Orthorhombic Zr2Ir4SnSi from first principles

This crystal was derived from ZrIr2Si (Cmcm) by making a 1 + 1 superlattice of Si and Sn (001) planes (on the ordered crystal's own axes).

Method
We optimised the atoms and lattice with plane-wave r2SCAN in VASP, keeping the symmetry. For comparison we relaxed it with PBEsol (VASP) and the machine-learned potential PET-OMAD-S.

Computing times, on virtual CPUs of a shared Intel Xeon server
Method | k-points | One run
r2SCAN (VASP) | 11×11×6 | not given
r2SCAN (GPAW) | 11×11×6 | 10 min on 8 CPUs
PBEsol (VASP) | 11×11×6 | not given
MGGAC (VASP) | 11×11×6 | not given
MS2 (VASP) | 11×11×6 | not given
PET-OMAD-S | n/a | under 1 s on 1 CPU
One run is the wall time to compute the 8-atom cell from scratch, at fixed geometry with those k-points, plus any analysis of its bands, orbitals and charges, which differs between methods.

A machine-learned potential finds that this structure, once disturbed, distorts and gains at least 16 meV per atom. The density of states is a broadened average over interpolated bands, and can be 20% or more from the value at the Fermi level itself.

Structure
data_Zr2Ir4SnSi
_symmetry_space_group_name_H-M 'Amm2'
_symmetry_Int_Tables_number 38
_cell_length_a 7.249
_cell_length_b 3.437
_cell_length_c 10.894
_cell_angle_alpha 90
_cell_angle_beta 90
_cell_angle_gamma 90
loop_
_atom_site_label
_atom_site_fract_x
_atom_site_fract_y
_atom_site_fract_z
Sn1 0.5 0 0.7454
Si1 0 0 0.2617
Zr1 0.5 0 0.4726
Zr2 0 0 0.5338
Ir1 0.2826 0 0.1231
Ir2 0.1908 0 0.8702

Stability
At 0 K, PET-OMAD-S finds a vibration that is very soft or unstable.

Properties
Property | r2SCAN | PBEsol | PET-OMAD-S
Formation energy (eV/atom) | −0.727 | −0.672 | −0.670
Volume per atom (Å³) | 16.96 | 16.64 | 16.53
Bulk modulus (GPa) | n/a | n/a | 198
Density of states within 0.4 eV of E_F (states/eV per atom) | 0.53 | 0.58 | n/a

It has no band gap in r2SCAN, and the states at the Fermi level are mainly Ir d.